Computed properties of SnGeSb2Te5 (Cm)

The starting structure is that of Ge2Sb2Te5 (Cm), with half of the Ge replaced by Sn in one ordered arrangement.

PBEsol: plane-wave DFT (VASP), gave the structure
SevenNet-l3i5: machine-learned potential, relaxed for itself

Computing times, on virtual CPUs of a shared server
Method | k-points | One run
PBEsol (VASP) | 5×5×4 | 5.1 min on 2 CPUs
SevenNet-l3i5 | n/a | under 1 s on 1 CPU
One run is the wall time to compute the 9-atom cell from scratch, at fixed geometry with those k-points, plus any analysis of its bands, orbitals and charges, which differs between methods.

The crystal is monoclinic (Cm). Its primitive cell in extended XYZ format, in Å:
9
Lattice="6.7489 -3.0496 0.0514 6.7489 3.0496 0.0514 -6.6894 0 6.7408" pbc="T T T"
Ge 2.58 0 1.245
Sn 6.624 0 0.143
Sb -1.225 0 2.818
Sb 8.208 0 3.952
Te 1.482 0 4.035
Te -2.707 0 5.45
Te 0.059 0 0.051
Te 9.521 0 1.37
Te 5.345 0 2.898

Sn has 6 Te at 3.01 to 3.24 Å; Ge has 6 Te at 2.79 to 3.22 Å; Sb has 6 Te at 2.90 to 3.23 Å.

Method | Formation energy (eV/atom) | Volume per atom (Å³) | Highest TO phonon at Γ (cm⁻¹)
PBEsol | −0.104 | 31.06 | 147
SevenNet-l3i5 | −0.122 | 33.70 | 146

It has no band gap in PBEsol.

A sample of this composition has been made, with a cell that fits P-3m1 (Welzmiller et al., 2014).

At 0 K, PBEsol finds it unstable, with imaginary vibration at the zone centre (down to 34i cm⁻¹).